Relaxed structures: Rb2PtI6

Films of Rb2PtI6 with (111) faces were cut to different thicknesses. Each has the bulk's composition, and bare surfaces. The in-plane lattice was held at the bulk's, and all atoms relaxed.

The (111) surface of Rb2PtI6 (Fm-3m), 6.4 Å film, relaxed in r2SCAN (VASP):
9
Lattice="8.0439 0 0 -4.022 6.9662 0 0 0 16.2183" pbc="T T F"
I -1.901 3.546 6.54
I 1.901 3.546 6.54
I 0 6.84 6.54
Rb 0 0 6.815
Pt 0 4.644 8.109
Rb 4.022 2.322 9.404
I 0 2.449 9.678
I -1.901 5.742 9.678
I 1.901 5.742 9.678

The (111) surface of Rb2PtI6 (Fm-3m), 6.4 Å film, relaxed in PBEsol (Quantum ESPRESSO):
9
Lattice="7.8648 0 0 -3.9324 6.8112 0 0 0 16.2183" pbc="T T F"
I -1.884 3.453 6.555
I 1.884 3.453 6.555
I 0 6.716 6.555
Rb 0 0 6.823
Pt 0 4.541 8.109
Rb 3.932 2.27 9.395
I 0 2.366 9.663
I -1.884 5.628 9.663
I 1.884 5.628 9.663

The (111) surface of Rb2PtI6 (Fm-3m), 12.9 Å film, relaxed in r2SCAN (VASP):
18
Lattice="8.0439 0 0 -4.022 6.9662 0 0 0 22.6549" pbc="T T F"
I -1.914 3.539 6.486
I 1.914 3.539 6.486
I 0 6.854 6.486
Rb 0 0 6.735
Pt 0 4.644 8.025
Rb 4.022 2.322 9.63
I 0 2.458 9.61
I -1.893 5.737 9.61
I 1.893 5.737 9.61
I 2.129 1.229 13.045
I 5.915 1.229 13.045
I 4.022 4.508 13.045
Rb 0 4.644 13.025
Pt 4.022 2.322 14.63
Rb 0 0 15.92
I 4.022 0.112 16.169
I 2.108 3.427 16.169
I 5.936 3.427 16.169

The (111) surface of Rb2PtI6 (Fm-3m), 12.9 Å film, relaxed in PBEsol (Quantum ESPRESSO):
18
Lattice="7.8648 0 0 -3.9324 6.8112 0 0 0 22.6549" pbc="T T F"
I -1.898 3.445 6.573
I 1.898 3.445 6.573
I 0 6.732 6.573
Rb 0 0 6.814
Pt 0 4.541 8.095
Rb 3.932 2.27 9.663
I 0 2.377 9.668
I -1.874 5.623 9.668
I 1.874 5.623 9.668
I 2.059 1.189 12.987
I 5.806 1.189 12.987
I 3.932 4.434 12.987
Rb 0 4.541 12.992
Pt 3.932 2.27 14.56
Rb 0 0 15.841
I 3.932 0.079 16.082
I 2.035 3.366 16.082
I 5.83 3.366 16.082

The (111) surface of Rb2PtI6 (Fm-3m), 19.3 Å film, relaxed in r2SCAN (VASP):
27
Lattice="8.0439 0 0 -4.022 6.9662 0 0 0 29.0915" pbc="T T F"
I -1.914 3.539 6.44
I 1.914 3.539 6.44
I 0 6.855 6.44
Rb 0 0 6.684
Pt 0 4.644 7.977
Rb 4.022 2.322 9.592
I 0 2.458 9.561
I -1.893 5.737 9.561
I 1.893 5.737 9.561
Rb 0 4.644 12.934
I 2.118 1.223 12.99
I 5.926 1.223 12.99
I 4.022 4.521 12.99
Pt 4.022 2.322 14.546
I 4.022 0.123 16.101
I 2.118 3.422 16.101
I 5.926 3.422 16.101
Rb 0 0 16.157
I 0 2.186 19.53
Rb 4.022 2.322 19.499
I -2.129 5.873 19.53
I 2.129 5.873 19.53
Pt 0 0 21.114
Rb 0 4.644 22.407
I 1.914 1.105 22.652
I 6.13 1.105 22.652
I 4.022 4.756 22.652

The (111) surface of Rb2PtI6 (Fm-3m), 19.3 Å film, relaxed in PBEsol (Quantum ESPRESSO):
27
Lattice="7.8648 0 0 -3.9324 6.8112 0 0 0 29.0915" pbc="T T F"
I -1.899 3.445 6.574
I 1.899 3.445 6.574
I 0 6.733 6.574
Rb 0 0 6.813
Pt 0 4.541 8.096
Rb 3.932 2.27 9.681
I 0 2.377 9.669
I -1.874 5.623 9.669
I 1.874 5.623 9.669
I 2.046 1.181 13.002
I 5.819 1.181 13.002
I 3.932 4.449 13.002
Rb 0 4.541 12.958
Pt 3.932 2.27 14.546
Rb 0 0 16.133
I 3.932 0.092 16.09
I 2.046 3.36 16.09
I 5.819 3.36 16.09
I 0 2.164 19.422
Rb 3.932 2.27 19.411
I -2.059 5.729 19.422
I 2.059 5.729 19.422
Pt 0 0 20.995
Rb 0 4.541 22.279
I 1.899 1.096 22.517
I 5.966 1.096 22.517
I 3.932 4.619 22.517
